Relaxed structures: Mg3Pb4S3Se4

In Mg3Pb4S3Se4, every Mg atom was replaced by Be, Zn, Cd or Hg. Each began in the structure of Mg3Pb4S3Se4, and the atoms and the lattice relaxed within its symmetry.

Mg3Pb4S3Se4 (R3m), relaxed in PBEsol (VASP):
{"group": "R3m", "cell": {"a": 4.024, "c": 70.808}, "sites": [["Mg", "3a", 0, 0, 0.0013], ["Mg", "3a", 0, 0, 0.148], ["Mg", "3a", 0, 0, 0.8547], ["Pb", "3a", 0, 0, 0.2861], ["Pb", "3a", 0, 0, 0.433], ["Pb", "3a", 0, 0, 0.5659], ["Pb", "3a", 0, 0, 0.7127], ["S", "3a", 0, 0, 0.2064], ["S", "3a", 0, 0, 0.3531], ["S", "3a", 0, 0, 0.5007], ["Se", "3a", 0, 0, 0.0725], ["Se", "3a", 0, 0, 0.6465], ["Se", "3a", 0, 0, 0.7933], ["Se", "3a", 0, 0, 0.9257]]}

Cd3Pb4S3Se4 (R3m), held on the lattice of Mg3Pb4S3Se4, relaxed in PBEsol (VASP):
{"group": "R3m", "cell": {"a": 4.024, "c": 70.808}, "sites": [["Cd", "3a", 0, 0, 0.0012], ["Cd", "3a", 0, 0, 0.1473], ["Cd", "3a", 0, 0, 0.8553], ["Pb", "3a", 0, 0, 0.2859], ["Pb", "3a", 0, 0, 0.4322], ["Pb", "3a", 0, 0, 0.5665], ["Pb", "3a", 0, 0, 0.7128], ["S", "3a", 0, 0, 0.2082], ["S", "3a", 0, 0, 0.3542], ["S", "3a", 0, 0, 0.5009], ["Se", "3a", 0, 0, 0.0722], ["Se", "3a", 0, 0, 0.6457], ["Se", "3a", 0, 0, 0.7918], ["Se", "3a", 0, 0, 0.9259]]}
